Relaxed structures: GeS2

In GeS2, one Ge atom in 10 was replaced by Mn or Cu. All runs used one cell of 30 atoms, in which the atoms and the lattice relaxed.

Mn substituting for Ge in GeS2 (I-42d), 1 in 10, spin-polarized, relaxed in r2SCAN (VASP):
{"group": "I-4", "cell": {"a": 12.653, "c": 8.977}, "sites": [["Ge", "2c", 0, 0.5, 0.25], ["Ge", "8g", 0.0987, 0.2987, 0.9997], ["Ge", "8g", 0.1013, 0.799, 0.7474], ["Mn", "2b", 0, 0, 0.5], ["S", "8g", 0.0423, 0.6469, 0.1266], ["S", "8g", 0.0447, 0.1575, 0.8725], ["S", "8g", 0.059, 0.6516, 0.6258], ["S", "8g", 0.0599, 0.1434, 0.387], ["S", "8g", 0.2421, 0.2458, 0.1225]]}

Mn substituting for Ge in GeS2 (I-42d), 1 in 10, spin-polarized, relaxed in PBEsol (GPAW):
{"group": "I-4", "cell": {"a": 12.414, "c": 9.001}, "sites": [["Ge", "2c", 0, 0.5, 0.25], ["Ge", "8g", 0.0987, 0.2985, 0.0002], ["Ge", "8g", 0.1006, 0.7993, 0.7462], ["Mn", "2b", 0, 0, 0.5], ["S", "8g", 0.047, 0.6496, 0.1273], ["S", "8g", 0.0477, 0.1529, 0.8717], ["S", "8g", 0.054, 0.6496, 0.6241], ["S", "8g", 0.0566, 0.145, 0.3904], ["S", "8g", 0.2466, 0.2475, 0.1234]]}

Cu substituting for Ge in GeS2 (I-42d), 1 in 10, spin-polarized, relaxed in r2SCAN (VASP):
{"group": "I-4", "cell": {"a": 12.753, "c": 8.767}, "sites": [["Cu", "2b", 0, 0, 0.5], ["Ge", "2c", 0, 0.5, 0.25], ["Ge", "8g", 0.0962, 0.297, 0.9992], ["Ge", "8g", 0.1005, 0.8, 0.7398], ["S", "8g", 0.0436, 0.1562, 0.8692], ["S", "8g", 0.0438, 0.6469, 0.1271], ["S", "8g", 0.0611, 0.6484, 0.6273], ["S", "8g", 0.0654, 0.1461, 0.4034], ["S", "8g", 0.2378, 0.2454, 0.1275]]}

Cu substituting for Ge in GeS2 (I-42d), 1 in 10, spin-polarized, relaxed in PBEsol (GPAW):
{"group": "I-4", "cell": {"a": 12.498, "c": 8.798}, "sites": [["Cu", "2b", 0, 0, 0.5], ["Ge", "2c", 0, 0.5, 0.25], ["Ge", "8g", 0.0967, 0.2965, 0.9993], ["Ge", "8g", 0.1003, 0.8, 0.7394], ["S", "8g", 0.046, 0.1511, 0.8691], ["S", "8g", 0.0479, 0.6501, 0.1284], ["S", "8g", 0.0564, 0.6451, 0.6274], ["S", "8g", 0.0644, 0.1507, 0.406], ["S", "8g", 0.2436, 0.2475, 0.127]]}
